Relaxed structures: Pt3Cu2Al3

In Pt3Cu2Al3, one Cu atom in 8 (next to 8 Al and 4 Pt) was replaced by Co, Cd or Au. All runs used one cell of 32 atoms, in which the atoms and the lattice relaxed.

Pt3Cu2Al3 (P4mm), relaxed in r2SCAN+rVV10:
{"group": "P4mm", "cell": {"a": 3.928, "c": 7.328}, "sites": [["Al", "1b", 0.5, 0.5, 0.9666], ["Al", "2c", 0, 0.5, 0.2578], ["Cu", "1a", 0, 0, 0.0223], ["Cu", "1a", 0, 0, 0.5117], ["Pt", "1b", 0.5, 0.5, 0.4663], ["Pt", "2c", 0, 0.5, 0.7588]]}

Pt3Cu2Al3 (P4mm), relaxed in HSE06:
{"group": "P4mm", "cell": {"a": 3.981, "c": 7.286}, "sites": [["Al", "1b", 0.5, 0.5, 0.9594], ["Al", "2c", 0, 0.5, 0.2608], ["Cu", "1a", 0, 0, 0.022], ["Cu", "1a", 0, 0, 0.5136], ["Pt", "1b", 0.5, 0.5, 0.4652], ["Pt", "2c", 0, 0.5, 0.7592]]}

Pt3Cu2Al3 (P4mm), relaxed in HSEsol:
{"group": "P4mm", "cell": {"a": 3.945, "c": 7.239}, "sites": [["Al", "1a", 0, 0, 0.9609], ["Al", "2c", 0, 0.5, 0.2608], ["Cu", "1b", 0.5, 0.5, 0.0208], ["Cu", "1b", 0.5, 0.5, 0.5131], ["Pt", "1a", 0, 0, 0.4669], ["Pt", "2c", 0, 0.5, 0.7584]]}

Co substituting for Cu (next to 8 Al and 4 Pt) in Pt3Cu2Al3 (P4mm), 1 in 8, relaxed in r2SCAN:
{"group": "I4mm", "cell": {"a": 7.85, "c": 14.693}, "sites": [["Al", "8c", 0.2435, 0.2435, 0.5163], ["Al", "8d", 0, 0.2425, 0.373], ["Al", "8d", 0, 0.2525, 0.8715], ["Co", "2a", 0, 0, 0.4825], ["Cu", "2a", 0, 0, 0.2412], ["Cu", "2a", 0, 0, 0.7469], ["Cu", "2a", 0, 0, 0.9878], ["Cu", "4b", 0, 0.5, 0.2447], ["Cu", "4b", 0, 0.5, 0.4891], ["Pt", "8c", 0.2496, 0.2496, 0.2673], ["Pt", "8d", 0, 0.2492, 0.6229], ["Pt", "8d", 0, 0.2499, 0.1175]]}

Co substituting for Cu (next to 8 Al and 4 Pt) in Pt3Cu2Al3 (P4mm), 1 in 8, relaxed in PBEsol:
{"group": "I4mm", "cell": {"a": 7.819, "c": 14.669}, "sites": [["Al", "8c", 0.2435, 0.2435, 0.5161], ["Al", "8d", 0, 0.2429, 0.3726], ["Al", "8d", 0, 0.2524, 0.8711], ["Co", "2a", 0, 0, 0.483], ["Cu", "2a", 0, 0, 0.2414], ["Cu", "2a", 0, 0, 0.7468], ["Cu", "2a", 0, 0, 0.9887], ["Cu", "4b", 0, 0.5, 0.2447], ["Cu", "4b", 0, 0.5, 0.49], ["Pt", "8c", 0.2494, 0.2494, 0.2659], ["Pt", "8d", 0, 0.2492, 0.6235], ["Pt", "8d", 0, 0.25, 0.1184]]}

Co substituting for Cu (next to 8 Al and 4 Pt) in Pt3Cu2Al3 (P4mm), 1 in 8, relaxed in r2SCAN+rVV10:
{"group": "I4mm", "cell": {"a": 7.822, "c": 14.649}, "sites": [["Al", "8c", 0.2439, 0.2439, 0.5157], ["Al", "8d", 0, 0.2429, 0.373], ["Al", "8d", 0, 0.2524, 0.8716], ["Co", "2a", 0, 0, 0.4829], ["Cu", "2a", 0, 0, 0.2417], ["Cu", "2a", 0, 0, 0.7469], ["Cu", "2a", 0, 0, 0.9883], ["Cu", "4b", 0, 0.5, 0.245], ["Cu", "4b", 0, 0.5, 0.4894], ["Pt", "8c", 0.2496, 0.2496, 0.2667], ["Pt", "8d", 0, 0.2492, 0.6228], ["Pt", "8d", 0, 0.25, 0.118]]}

Co substituting for Cu (next to 8 Al and 4 Pt) in Pt3Cu2Al3 (P4mm), 1 in 8, relaxed in HSE06:
{"group": "I4mm", "cell": {"a": 7.902, "c": 14.611}, "sites": [["Al", "8c", 0.2434, 0.2434, 0.5191], ["Al", "8d", 0, 0.2408, 0.3725], ["Al", "8d", 0, 0.2534, 0.87], ["Co", "2a", 0, 0, 0.4808], ["Cu", "2a", 0, 0, 0.2402], ["Cu", "2a", 0, 0, 0.7465], ["Cu", "2a", 0, 0, 0.988], ["Cu", "4b", 0, 0.5, 0.2442], ["Cu", "4b", 0, 0.5, 0.4896], ["Pt", "8c", 0.2495, 0.2495, 0.2674], ["Pt", "8d", 0, 0.2489, 0.6228], ["Pt", "8d", 0, 0.2499, 0.1175]]}

Cd substituting for Cu (next to 8 Al and 4 Pt) in Pt3Cu2Al3 (P4mm), 1 in 8, relaxed in r2SCAN:
{"group": "I4mm", "cell": {"a": 7.928, "c": 14.893}, "sites": [["Al", "8c", 0.241, 0.241, 0.02], ["Al", "8d", 0, 0.2461, 0.8719], ["Al", "8d", 0, 0.262, 0.3645], ["Cd", "2a", 0, 0, 0.4906], ["Cu", "2a", 0, 0, 0.2472], ["Cu", "2a", 0, 0, 0.7396], ["Cu", "2a", 0, 0, 0.9899], ["Cu", "4b", 0, 0.5, 0.2425], ["Cu", "4b", 0, 0.5, 0.4872], ["Pt", "8c", 0.2458, 0.2458, 0.7673], ["Pt", "8d", 0, 0.2487, 0.1253], ["Pt", "8d", 0, 0.2548, 0.6194]]}

Cd substituting for Cu (next to 8 Al and 4 Pt) in Pt3Cu2Al3 (P4mm), 1 in 8, relaxed in PBEsol:
{"group": "I4mm", "cell": {"a": 7.896, "c": 14.86}, "sites": [["Al", "8c", 0.2411, 0.2411, 0.0197], ["Al", "8d", 0, 0.2463, 0.8717], ["Al", "8d", 0, 0.2612, 0.364], ["Cd", "2a", 0, 0, 0.4909], ["Cu", "2a", 0, 0, 0.2469], ["Cu", "2a", 0, 0, 0.7399], ["Cu", "2a", 0, 0, 0.9911], ["Cu", "4b", 0, 0.5, 0.2427], ["Cu", "4b", 0, 0.5, 0.4884], ["Pt", "8c", 0.2456, 0.2456, 0.7657], ["Pt", "8d", 0, 0.2488, 0.126], ["Pt", "8d", 0, 0.2545, 0.6202]]}

Cd substituting for Cu (next to 8 Al and 4 Pt) in Pt3Cu2Al3 (P4mm), 1 in 8, relaxed in r2SCAN+rVV10:
{"group": "I4mm", "cell": {"a": 7.899, "c": 14.839}, "sites": [["Al", "8c", 0.2413, 0.2413, 0.0192], ["Al", "8d", 0, 0.2463, 0.8719], ["Al", "8d", 0, 0.2616, 0.3647], ["Cd", "2a", 0, 0, 0.4908], ["Cu", "2a", 0, 0, 0.2473], ["Cu", "2a", 0, 0, 0.7403], ["Cu", "2a", 0, 0, 0.9903], ["Cu", "4b", 0, 0.5, 0.243], ["Cu", "4b", 0, 0.5, 0.4877], ["Pt", "8c", 0.2459, 0.2459, 0.7666], ["Pt", "8d", 0, 0.2487, 0.1252], ["Pt", "8d", 0, 0.2547, 0.6198]]}

Cd substituting for Cu (next to 8 Al and 4 Pt) in Pt3Cu2Al3 (P4mm), 1 in 8, relaxed in HSE06:
{"group": "I4mm", "cell": {"a": 7.987, "c": 14.843}, "sites": [["Al", "8c", 0.2411, 0.2411, 0.0234], ["Al", "8d", 0, 0.2459, 0.8709], ["Al", "8d", 0, 0.2618, 0.3624], ["Cd", "2a", 0, 0, 0.4907], ["Cu", "2a", 0, 0, 0.2464], ["Cu", "2a", 0, 0, 0.7385], ["Cu", "2a", 0, 0, 0.9909], ["Cu", "4b", 0, 0.5, 0.2415], ["Cu", "4b", 0, 0.5, 0.4878], ["Pt", "8c", 0.2453, 0.2453, 0.7673], ["Pt", "8d", 0, 0.2487, 0.1257], ["Pt", "8d", 0, 0.2546, 0.619]]}

Au substituting for Cu (next to 8 Al and 4 Pt) in Pt3Cu2Al3 (P4mm), 1 in 8, relaxed in r2SCAN:
{"group": "I4mm", "cell": {"a": 7.893, "c": 14.884}, "sites": [["Al", "8c", 0.2456, 0.2456, 0.02], ["Al", "8d", 0, 0.2475, 0.8726], ["Al", "8d", 0, 0.258, 0.3666], ["Au", "2a", 0, 0, 0.4767], ["Cu", "2a", 0, 0, 0.2438], ["Cu", "2a", 0, 0, 0.7417], ["Cu", "2a", 0, 0, 0.9903], ["Cu", "4b", 0, 0.5, 0.2425], ["Cu", "4b", 0, 0.5, 0.4887], ["Pt", "8c", 0.2471, 0.2471, 0.7682], ["Pt", "8d", 0, 0.2495, 0.1235], ["Pt", "8d", 0, 0.2517, 0.6204]]}

Au substituting for Cu (next to 8 Al and 4 Pt) in Pt3Cu2Al3 (P4mm), 1 in 8, relaxed in PBEsol:
{"group": "I4mm", "cell": {"a": 7.864, "c": 14.838}, "sites": [["Al", "8c", 0.2457, 0.2457, 0.0195], ["Al", "8d", 0, 0.2477, 0.8721], ["Al", "8d", 0, 0.2574, 0.3663], ["Au", "2a", 0, 0, 0.4785], ["Cu", "2a", 0, 0, 0.2442], ["Cu", "2a", 0, 0, 0.742], ["Cu", "2a", 0, 0, 0.9912], ["Cu", "4b", 0, 0.5, 0.2427], ["Cu", "4b", 0, 0.5, 0.4897], ["Pt", "8c", 0.2471, 0.2471, 0.7667], ["Pt", "8d", 0, 0.2495, 0.1241], ["Pt", "8d", 0, 0.2518, 0.6211]]}

Au substituting for Cu (next to 8 Al and 4 Pt) in Pt3Cu2Al3 (P4mm), 1 in 8, relaxed in r2SCAN+rVV10:
{"group": "I4mm", "cell": {"a": 7.866, "c": 14.825}, "sites": [["Al", "8c", 0.2457, 0.2457, 0.0192], ["Al", "8d", 0, 0.2476, 0.8726], ["Al", "8d", 0, 0.258, 0.3668], ["Au", "2a", 0, 0, 0.4774], ["Cu", "2a", 0, 0, 0.2443], ["Cu", "2a", 0, 0, 0.7422], ["Cu", "2a", 0, 0, 0.9907], ["Cu", "4b", 0, 0.5, 0.2429], ["Cu", "4b", 0, 0.5, 0.4891], ["Pt", "8c", 0.2472, 0.2472, 0.7675], ["Pt", "8d", 0, 0.2495, 0.1236], ["Pt", "8d", 0, 0.2518, 0.6207]]}

Au substituting for Cu (next to 8 Al and 4 Pt) in Pt3Cu2Al3 (P4mm), 1 in 8, relaxed in HSE06:
{"group": "I4mm", "cell": {"a": 7.946, "c": 14.826}, "sites": [["Al", "8c", 0.2458, 0.2458, 0.023], ["Al", "8d", 0, 0.2476, 0.8713], ["Al", "8d", 0, 0.2569, 0.3652], ["Au", "2a", 0, 0, 0.4766], ["Cu", "2a", 0, 0, 0.2432], ["Cu", "2a", 0, 0, 0.741], ["Cu", "2a", 0, 0, 0.9909], ["Cu", "4b", 0, 0.5, 0.2418], ["Cu", "4b", 0, 0.5, 0.4894], ["Pt", "8c", 0.2469, 0.2469, 0.7681], ["Pt", "8d", 0, 0.2496, 0.1237], ["Pt", "8d", 0, 0.2513, 0.6202]]}

Au substituting for Cu (next to 8 Al and 4 Pt) in Pt3Cu2Al3 (P4mm), 1 in 8, relaxed in HSEsol:
{"group": "I4mm", "cell": {"a": 7.882, "c": 14.695}, "sites": [["Al", "8c", 0.2457, 0.2457, 0.022], ["Al", "8d", 0, 0.2476, 0.8712], ["Al", "8d", 0, 0.2568, 0.3653], ["Au", "2a", 0, 0, 0.4776], ["Cu", "2a", 0, 0, 0.2436], ["Cu", "2a", 0, 0, 0.7413], ["Cu", "2a", 0, 0, 0.9916], ["Cu", "4b", 0, 0.5, 0.2422], ["Cu", "4b", 0, 0.5, 0.4901], ["Pt", "8c", 0.2469, 0.2469, 0.7672], ["Pt", "8d", 0, 0.2496, 0.1241], ["Pt", "8d", 0, 0.2514, 0.6206]]}
